Crystal record: W2CrMoO12 (Imm2)

This crystal was modelled from WMoO6 (Imma; itself made from WO3 by substitution) by replacing 50% of the Mo by Cr in an ordered pattern.

How was it computed?
We optimised the atoms and lattice with plane-wave r2SCAN in VASP, keeping the symmetry. For comparison we relaxed it with the machine-learned potential PET-OMat-S.

Computing times, on virtual CPUs of a shared server
Method | k-points | One run
r2SCAN (VASP) | 5×5×5 | not given
r2SCAN (GPAW) | 5×5×5 | 27 min on 8 CPUs
LAK (VASP) | 5×5×5 | not given
PET-OMat-S | n/a | under 1 s on 1 CPU
One run is the wall time to compute the 16-atom cell from scratch, at fixed geometry with those k-points, plus any analysis of its bands, orbitals and charges, which differs between methods.

A machine-learned potential finds that this structure, once disturbed, distorts and gains at least 52 meV per atom. The properties listed below are for a state with no moment on Cr. Spin-orbit coupling is left out of the properties listed below, though the crystal holds W.

Where are the atoms?
data_W2CrMoO12
_symmetry_space_group_name_H-M 'Imm2'
_symmetry_Int_Tables_number 44
_cell_length_a 7.346
_cell_length_b 7.369
_cell_length_c 8.191
_cell_angle_alpha 90
_cell_angle_beta 90
_cell_angle_gamma 90
loop_
_atom_site_label
_atom_site_fract_x
_atom_site_fract_y
_atom_site_fract_z
O1 0 0 0.2611
O2 0.5 0 0.2493
O3 0.2398 0 0.5009
O4 0 0.2516 0.0021
O5 0.2459 0 0.9995
O6 0 0.249 0.4973
O7 0 0 0.7328
O8 0 0.5 0.2483
Cr1 0 0 0.5378
Mo1 0 0.5 0.4582
W1 0 0 0.0519
W2 0.5 0 0.4611

What is known of its stability?
At 0 K, PET-OMat-S finds it unstable, with imaginary vibration at the zone centre (down to 320i cm⁻¹).

What does the calculation predict?
Band gap (eV): r2SCAN gives 0.34
Formation energy (eV/atom): r2SCAN gives −1.972
Volume per atom (Å³): r2SCAN gives 13.86, PET-OMat-S gives 14.04

In r2SCAN the gap is indirect; the valence edge is mainly O p; the conduction edge is mainly O p and Cr d.